LiCu2 (P-3m1)

This crystal was modelled from LiAg2 (P-3m1; itself made from Ag by substitution) by replacing Ag by Cu.

How was it computed?
The geometry is from PBE (GPAW, 550 eV cutoff) under symmetry constraints. Values from the machine-learned potential PET-OMat-S and PBE+D3(BJ) (VASP) follow a separate relaxation.

Computing times, on virtual CPUs of a shared server
Method | k-points | One run
PBE (GPAW) | 16×16×6 | 31 s on 2 CPUs
PBE+D3(BJ) (VASP) | 16×16×6 | not given
PET-OMat-S | n/a | under 1 s on 1 CPU
One run is the wall time to compute the 3-atom cell from scratch, at fixed geometry with those k-points, plus any analysis of its bands, orbitals and charges, which differs between methods.

The density of states is a broadened average over interpolated bands, and can be 20% or more from the value at the Fermi level itself. The Fermi velocity is from interpolated bands, which at times puts it 10 to 20% too low.

Where are the atoms?
The crystal is trigonal (P-3m1). Its primitive cell in JSON:
{"lattice_angstrom": [[1.2996, -2.251, 0.0], [1.2996, 2.251, 0.0], [0.0, 0.0, 6.442]], "species": ["Li", "Cu", "Cu"], "fractional": [[0.0, 0.0, 0.0], [0.3333, 0.6667, 0.6642], [0.6667, 0.3333, 0.3358]]}

What is known of its stability?
At 0 K, PBE finds no imaginary vibration at the zone centre.

What does the calculation predict?
Property | PBE | PET-OMat-S | PBE+D3(BJ)
Formation energy (eV/atom) | −0.019 | −0.019 | −0.031
Volume per atom (Å³) | 12.56 | 12.18 | 11.55
Bulk modulus (GPa) | n/a | 85 | n/a
Density of states at E_F (states/eV per atom) | 0.30 | n/a | 0.29
Highest phonon at Γ (cm⁻¹) | 392 | 410 | n/a
Mean Fermi velocity (10⁵ m/s) | 9.3 | n/a | 9.5

It has no band gap in PBE, and the states at the Fermi level are mainly Cu d and Cu p.